Relaxed structures: CaSe2O5

Films of CaSe2O5 with (001) faces were cut to different thicknesses. Each has the bulk's composition, and bare surfaces. Indices refer to the conventional cell of the ordered crystal (C2/c). The in-plane lattice was held at the bulk's, and all atoms relaxed.

CaSe2O5 (C2/c), relaxed in r2SCAN+D3(BJ):
{"group": "C2/c", "cell": {"a": 8.123, "b": 11.597, "c": 6.078, "beta": 120.01}, "sites": [["Ca", "4e", 0, 0.0867, 0.75], ["O", "4e", 0, 0.416, 0.75], ["O", "8f", 0.1653, 0.0654, 0.1952], ["O", "8f", 0.1927, 0.2253, 0.7226], ["Se", "8f", 0.1393, 0.3588, 0.6123]]}

The (001) surface of CaSe2O5 (C2/c), 5.4 Å film, relaxed in HSE06:
16
Lattice="7.1181 0.0185 0 -2.3773 6.7094 0 0 0 17.084" pbc="T T F"
O 3.985 4.614 6.249
Se 3.502 2.922 6.287
O 0.485 0.143 6.872
O -0.523 4.55 6.993
O 4.673 2.251 7.274
O 2.224 2.9 7.366
Se 5.225 5.341 7.471
Ca -0.069 2.325 7.622
Ca 3.302 2.263 9.462
Se 2.749 5.975 9.613
O 1.009 1.688 9.718
O 5.678 2.356 9.81
O 3.756 0.038 10.092
O 2.748 4.445 10.212
Se -0.269 1.666 10.797
O 3.989 6.702 10.835

The (001) surface of CaSe2O5 (C2/c), 5.4 Å film, relaxed in PBEsol:
16
Lattice="7.0855 0 0 -2.3837 6.6725 0 0 0 17.084" pbc="T T F"
O 3.948 4.59 6.198
Se 3.464 2.883 6.282
O 0.482 0.188 6.904
O -0.502 4.547 7.043
O 4.65 2.225 7.301
O 2.176 2.877 7.378
Se 5.181 5.31 7.5
Ca -0.089 2.329 7.666
Ca 3.295 2.222 9.418
Se 2.727 5.913 9.584
O 1.031 1.673 9.706
O 5.642 2.325 9.783
O 3.709 0.004 10.041
O 2.725 4.363 10.18
Se -0.258 1.667 10.802
O 3.96 6.633 10.886

The (001) surface of CaSe2O5 (C2/c), 5.4 Å film, relaxed in r2SCAN:
16
Lattice="7.1073 -0.0054 0 -2.3962 6.6912 0 0 0 17.084" pbc="T T F"
Se 3.489 2.913 6.289
O 3.979 4.612 6.26
O 0.52 0.174 6.923
O -0.495 4.561 7.044
O 4.662 2.231 7.289
O 2.2 2.894 7.369
Se -1.873 5.33 7.528
Ca -0.079 2.33 7.654
Ca 3.292 2.229 9.43
Se 2.69 5.921 9.556
O 1.013 1.666 9.715
O 5.658 2.323 9.795
O 3.708 -0.001 10.04
O 2.693 4.386 10.161
Se -0.276 1.646 10.795
O 3.945 6.634 10.824

The (001) surface of CaSe2O5 (C2/c), 5.4 Å film, relaxed in r2SCAN+D3(BJ):
16
Lattice="7.0783 -0.0205 0 -2.4007 6.6588 0 0 0 17.084" pbc="T T F"
Se 3.473 2.894 6.288
O 3.978 4.586 6.253
O 0.537 0.194 6.92
O -0.477 4.559 7.065
O 4.643 2.202 7.285
O 2.189 2.892 7.373
Se -1.862 5.322 7.534
Ca -0.081 2.33 7.661
Ca 3.271 2.197 9.423
Se 2.652 5.864 9.55
O 1.001 1.635 9.711
O 5.626 2.304 9.799
O 1.267 6.627 10.019
O 2.653 4.333 10.164
Se -0.283 1.634 10.796
O 3.89 6.579 10.831

The (001) surface of CaSe2O5 (C2/c), 8.0 Å film, relaxed in HSE06:
24
Lattice="7.1181 0.0185 0 -2.3773 6.7094 0 0 0 19.7661" pbc="T T F"
Se 3.831 2.662 6.336
O 4.306 4.367 6.385
O -1.527 6.596 6.806
O 5.129 1.879 6.991
O -0.175 4.325 7.007
Ca 0.282 2.071 7.276
O 2.638 2.592 7.519
Se -1.534 5.112 7.512
Se 2.21 5.902 9.157
O 0.49 2.039 9.574
O 3.289 0.043 9.678
O 6.008 0.058 9.883
Ca 2.842 2.289 9.883
O 5.107 2.624 10.088
O 2.286 4.588 10.192
Se 6.345 1.687 10.609
O 2.488 2.379 12.247
Se -1.288 5.46 12.255
Ca 2.186 4.773 12.49
O 3.997 0.273 12.775
O -0.091 4.445 12.759
O 4.434 4.973 12.96
O 1.377 0.211 13.381
Se 2.824 1.232 13.43

The (001) surface of CaSe2O5 (C2/c), 8.0 Å film, relaxed in PBEsol:
24
Lattice="7.0855 0 0 -2.3837 6.6725 0 0 0 19.7661" pbc="T T F"
Se 3.808 2.616 6.388
O 4.284 4.342 6.425
O -1.506 6.595 6.892
O 5.099 1.82 7.091
O -0.135 4.312 7.13
Ca 0.263 2.065 7.375
O 2.576 2.561 7.56
Se -1.521 5.102 7.618
Se 2.161 5.858 9.102
O 0.516 2.051 9.642
O 3.221 0.018 9.652
O 5.989 0.036 9.883
Ca 2.837 2.257 9.883
O 5.075 2.649 10.114
O 2.251 4.512 10.124
Se 6.304 1.682 10.664
Se -1.308 5.404 12.148
O 2.463 2.401 12.206
Ca 2.152 4.746 12.391
O -0.098 4.364 12.636
O 4.01 0.274 12.675
O 4.377 4.887 12.874
O 1.36 0.193 13.341
Se 2.826 1.222 13.378

The (001) surface of CaSe2O5 (C2/c), 8.0 Å film, relaxed in r2SCAN:
24
Lattice="7.1073 -0.0054 0 -2.3962 6.6912 0 0 0 19.7661" pbc="T T F"
Se 3.821 2.63 6.392
O 4.303 4.343 6.457
O -1.528 6.588 6.949
O 5.099 1.835 7.097
O -0.159 4.323 7.165
Ca 0.26 2.062 7.379
O 2.59 2.571 7.55
Se -1.538 5.099 7.658
Se 2.173 5.877 9.093
O 3.251 0.011 9.638
O 0.506 2.045 9.662
O 5.993 0.041 9.883
Ca 2.846 2.259 9.883
O 5.1 2.634 10.128
O 2.261 4.535 10.104
Se 6.32 1.67 10.673
Se -1.303 5.432 12.108
O 2.466 2.395 12.216
Ca 2.162 4.761 12.388
O -0.108 4.395 12.601
O 4.004 0.28 12.669
O 4.406 4.917 12.817
O 1.374 0.186 13.309
Se 2.825 1.217 13.374

The (001) surface of CaSe2O5 (C2/c), 8.0 Å film, relaxed in r2SCAN+D3(BJ):
24
Lattice="7.0783 -0.0205 0 -2.4007 6.6588 0 0 0 19.7661" pbc="T T F"
Se 3.802 2.607 6.413
O 4.299 4.313 6.484
O -1.52 6.569 6.992
O 5.067 1.8 7.13
O -0.147 4.316 7.23
Ca 0.25 2.057 7.419
O 2.567 2.56 7.562
Se -1.534 5.085 7.708
Se 2.143 5.841 9.071
O 0.816 6.647 9.625
O 0.509 2.037 9.695
O 5.955 0.038 9.883
Ca 2.839 2.234 9.883
O 5.081 2.634 10.141
O 2.241 4.494 10.071
Se 6.287 1.656 10.695
Se -1.317 5.393 12.058
O 2.44 2.38 12.204
Ca 2.134 4.732 12.347
O -0.126 4.345 12.536
O 3.997 0.282 12.636
O 4.369 4.86 12.775
O 1.372 0.159 13.282
Se 2.812 1.201 13.353

The (001) surface of CaSe2O5 (C2/c), 10.7 Å film, relaxed in HSE06:
32
Lattice="7.1181 0.0185 0 -2.3773 6.7094 0 0 0 22.4482" pbc="T T F"
Se 3.588 2.495 6.271
O 4.081 4.197 6.292
O -1.695 6.401 6.718
O 4.885 1.716 6.931
O -0.398 4.097 6.929
Ca 0.044 1.841 7.282
Se 5.375 4.932 7.417
O 2.414 2.448 7.476
Se 2.035 5.813 9.121
O 5.875 0.137 9.422
O 0.395 2.011 9.597
O 0.8 6.696 9.749
Ca 2.737 2.267 9.831
O 5.012 2.612 10.069
O 2.324 4.604 10.24
Se 6.195 1.568 10.513
Se -1.345 5.314 11.935
O 2.525 2.278 12.208
O -0.163 4.27 12.379
Ca 2.113 4.616 12.617
O 4.05 0.187 12.699
O 4.454 4.872 12.852
O 1.352 0.036 13.027
Se 2.815 1.069 13.328
Se -0.525 1.951 15.031
O 2.435 4.435 14.972
Ca 4.806 5.042 15.166
O 5.248 2.785 15.519
O -0.035 5.167 15.517
O 6.545 0.481 15.73
O 0.769 2.685 16.156
Se 1.261 4.388 16.178

The (001) surface of CaSe2O5 (C2/c), 10.7 Å film, relaxed in PBEsol:
32
Lattice="7.0855 0 0 -2.3837 6.6725 0 0 0 22.4482" pbc="T T F"
O 4 4.136 6.346
Se 3.496 2.416 6.383
O -1.734 6.369 6.865
O 4.776 1.65 7.14
O -0.43 4.043 7.116
Ca -0.045 1.792 7.499
O 2.279 2.42 7.574
Se 5.277 4.862 7.564
Se 2.028 5.812 9.134
O 5.896 0.194 9.494
O 0.437 2.077 9.764
O 0.757 6.659 9.789
Ca 2.748 2.26 9.872
O 4.993 2.689 10.163
O 2.327 4.563 10.232
Se 6.17 1.628 10.665
Se -1.36 5.198 11.783
O 2.483 2.263 12.216
O -0.184 4.137 12.285
Ca 2.062 4.566 12.577
O 4.053 0.167 12.659
O 4.373 4.749 12.684
O -1.087 6.631 12.954
Se 2.782 1.014 13.315
Se -0.468 1.964 14.885
O 2.531 4.406 14.874
Ca 4.855 5.034 14.949
O 5.24 2.783 15.332
O 0.034 5.176 15.308
O 6.544 0.457 15.583
O 0.81 2.69 16.103
Se 1.314 4.41 16.065

The (001) surface of CaSe2O5 (C2/c), 10.7 Å film, relaxed in r2SCAN:
32
Lattice="7.1073 -0.0054 0 -2.3962 6.6912 0 0 0 22.4482" pbc="T T F"
Se 3.503 2.446 6.384
O 4.02 4.154 6.392
O -1.726 6.366 6.895
O 4.773 1.666 7.122
O -0.442 4.051 7.14
Ca -0.049 1.784 7.489
O 2.292 2.435 7.566
Se 5.304 4.867 7.596
Se 2.019 5.806 9.11
O 5.89 0.173 9.448
O 0.422 2.037 9.777
O 0.769 6.661 9.771
Ca 2.748 2.252 9.876
O 5.012 2.635 10.174
O 2.33 4.577 10.213
Se 6.175 1.568 10.65
Se -1.356 5.272 11.798
O 2.489 2.262 12.235
O -0.193 4.204 12.274
Ca 2.071 4.588 12.573
O 4.05 0.179 12.677
O 4.397 4.803 12.671
O -1.07 6.666 13.001
Se 2.8 1.033 13.338
Se -0.485 1.973 14.852
O 2.527 4.404 14.882
Ca 4.869 5.055 14.96
O 5.261 2.789 15.309
O 0.047 5.173 15.326
O 6.546 0.473 15.553
O 0.799 2.686 16.056
Se 1.316 4.394 16.064

The (001) surface of CaSe2O5 (C2/c), 10.7 Å film, relaxed in r2SCAN+D3(BJ):
32
Lattice="7.0783 -0.0205 0 -2.4007 6.6588 0 0 0 22.4482" pbc="T T F"
Se 3.489 2.445 6.431
O 4.024 4.145 6.454
O -1.699 6.363 6.971
O 4.745 1.648 7.175
O -0.42 4.056 7.246
Ca -0.055 1.789 7.562
O 2.273 2.442 7.605
Se 5.289 4.854 7.681
Se 1.991 5.768 9.11
O 5.86 0.165 9.481
O 0.435 2.016 9.843
O 0.733 6.605 9.779
Ca 2.748 2.228 9.899
O 5.002 2.627 10.198
O 2.301 4.533 10.202
Se 6.146 1.548 10.698
Se -1.361 5.243 11.75
O 2.484 2.258 12.246
O -0.217 4.164 12.25
Ca 2.037 4.563 12.549
O 4.35 4.775 12.606
O 4.053 0.186 12.669
O -1.075 6.625 12.967
Se 2.795 1.023 13.338
Se -0.504 1.937 14.768
O 2.512 4.349 14.843
Ca 4.84 5.002 14.886
O 5.205 2.735 15.202
O 0.041 5.142 15.273
O 6.484 0.428 15.477
O 0.761 2.646 15.994
Se 1.296 4.346 16.017

The (001) surface of CaSe2O5 (C2/c), 13.4 Å film, relaxed in HSE06:
40
Lattice="7.1181 0.0185 0 -2.3773 6.7094 0 0 0 25.1303" pbc="T T F"
Se 3.607 2.433 6.228
O 4.102 4.136 6.261
O -1.664 6.332 6.678
O 4.904 1.647 6.876
O -0.373 4.026 6.888
Ca 0.062 1.769 7.232
O 2.435 2.379 7.437
Se -1.715 4.846 7.381
Se 2.043 5.73 9.065
O 5.884 0.055 9.352
O 0.398 1.936 9.55
O 0.814 6.62 9.69
Ca 2.74 2.185 9.791
O 5.016 2.526 10.024
O 2.327 4.532 10.201
Se 6.199 1.477 10.458
Se -1.458 5.12 11.914
O 2.58 2.266 12.174
O -0.222 4.178 12.45
O 1.294 0.062 12.565
Ca 2.06 4.557 12.565
O 4.026 0.124 12.681
O 4.392 4.838 12.956
Se 2.723 0.97 13.217
Se 6.353 1.695 14.672
O 2.173 4.314 14.93
O 4.967 2.456 15.106
Ca 4.522 4.715 15.34
O -0.302 5.036 15.44
O 6.346 0.294 15.581
O 0.467 2.451 15.778
Se 0.949 4.178 16.065
Se 2.895 1.304 17.75
O 4.237 4.936 17.694
Ca 6.391 0.666 17.898
O 4.118 0.317 18.242
O 5.757 2.857 18.255
O 1.513 0.757 18.453
O 3.144 2.776 18.869
Se 4.58 3.815 18.902

The (001) surface of CaSe2O5 (C2/c), 13.4 Å film, relaxed in PBEsol:
40
Lattice="7.0855 0 0 -2.3837 6.6725 0 0 0 25.1303" pbc="T T F"
O 4.047 4.089 6.337
Se 3.544 2.369 6.378
O -1.676 6.32 6.846
O 4.825 1.604 7.135
O -0.377 3.99 7.087
Ca 0.007 1.741 7.486
Se 5.336 4.813 7.546
O 2.329 2.375 7.572
Se 2.103 5.757 9.121
O 5.972 0.147 9.458
O 0.482 2.059 9.754
O 0.84 6.613 9.774
Ca 2.796 2.202 9.869
O 5.037 2.625 10.177
O 2.402 4.522 10.241
Se 6.229 1.566 10.65
Se -1.462 5.054 11.868
O 2.592 2.283 12.219
O -0.225 4.08 12.421
O 1.294 0.054 12.565
Ca 2.028 4.53 12.565
O 4.077 0.13 12.709
O 4.334 4.755 12.911
Se 2.744 0.967 13.262
Se 6.232 1.571 14.48
O 2.161 4.18 14.889
O 4.834 2.337 14.953
Ca 4.478 4.59 15.261
O 6.218 0.144 15.376
O -0.333 4.947 15.357
O 0.397 2.29 15.672
Se 0.897 4.047 16.009
Ca 6.358 0.698 17.644
Se 2.874 1.319 17.585
O 4.159 4.972 17.559
O 4.111 0.303 18.043
O 5.725 2.88 17.995
O 1.479 0.743 18.284
O 3.123 2.777 18.793
Se 4.573 3.829 18.752

The (001) surface of CaSe2O5 (C2/c), 13.4 Å film, relaxed in r2SCAN:
40
Lattice="7.1073 -0.0054 0 -2.3962 6.6912 0 0 0 25.1303" pbc="T T F"
Se 3.542 2.406 6.389
O 4.057 4.114 6.429
O -1.658 6.31 6.896
O 4.816 1.61 7.099
O -0.389 3.987 7.13
Ca -0.009 1.721 7.471
O 2.336 2.372 7.576
Se 5.371 4.816 7.607
Se 2.046 5.713 9.096
O 5.916 0.091 9.402
O 0.435 1.968 9.767
O 0.803 6.573 9.761
Ca 2.762 2.16 9.885
O 5.026 2.541 10.178
O 2.366 4.502 10.221
Se 6.194 1.464 10.627
Se -1.454 5.084 11.859
O 2.589 2.268 12.252
O -0.232 4.123 12.427
O 1.303 0.05 12.565
Ca 2.039 4.534 12.565
O 4.058 0.12 12.703
O 4.358 4.779 12.878
Se 2.742 0.947 13.271
Se 6.328 1.654 14.503
O 2.179 4.236 14.909
O 4.921 2.391 14.952
Ca 4.518 4.651 15.245
O 6.311 0.216 15.364
O -0.297 5.011 15.369
O 0.42 2.383 15.728
Se 0.931 4.131 16.034
Se 2.895 1.301 17.523
O 4.174 4.981 17.554
Ca 6.395 0.717 17.66
O 4.133 0.314 18.001
O 5.727 2.902 18.031
O 1.519 0.726 18.234
O 3.113 2.775 18.701
Se 4.548 3.834 18.741

The (001) surface of CaSe2O5 (C2/c), 13.4 Å film, relaxed in r2SCAN+D3(BJ):
40
Lattice="7.0783 -0.0205 0 -2.4007 6.6588 0 0 0 25.1303" pbc="T T F"
Se 3.518 2.401 6.464
O 4.05 4.102 6.516
O -1.639 6.302 6.994
O 4.78 1.591 7.179
O -0.376 3.988 7.255
Ca -0.022 1.722 7.565
O 2.309 2.375 7.645
Se -1.73 4.82 7.714
Se 2.014 5.664 9.117
O 5.879 0.082 9.451
O 0.761 6.504 9.789
O 0.438 1.951 9.852
Ca 2.753 2.124 9.939
O 5.006 2.524 10.243
O 2.344 4.452 10.233
Se 6.16 1.433 10.697
Se -1.446 5.049 11.835
O 2.576 2.258 12.295
O -0.243 4.077 12.428
O 1.313 0.036 12.565
Ca 2.017 4.507 12.565
O 4.062 0.121 12.702
O 4.323 4.737 12.835
Se 2.742 0.927 13.295
Se 6.305 1.64 14.433
O 4.89 2.36 14.887
O 2.179 4.218 14.897
Ca 4.509 4.616 15.191
O 6.293 0.196 15.278
O -0.286 5.018 15.342
O 0.406 2.379 15.68
Se 0.926 4.12 16.013
Se 2.863 1.271 17.417
O 4.123 4.949 17.486
Ca 6.355 0.705 17.565
O 4.102 0.276 17.876
O 5.693 2.886 17.951
O 1.497 0.687 18.136
O 3.082 2.729 18.615
Se 4.505 3.802 18.666
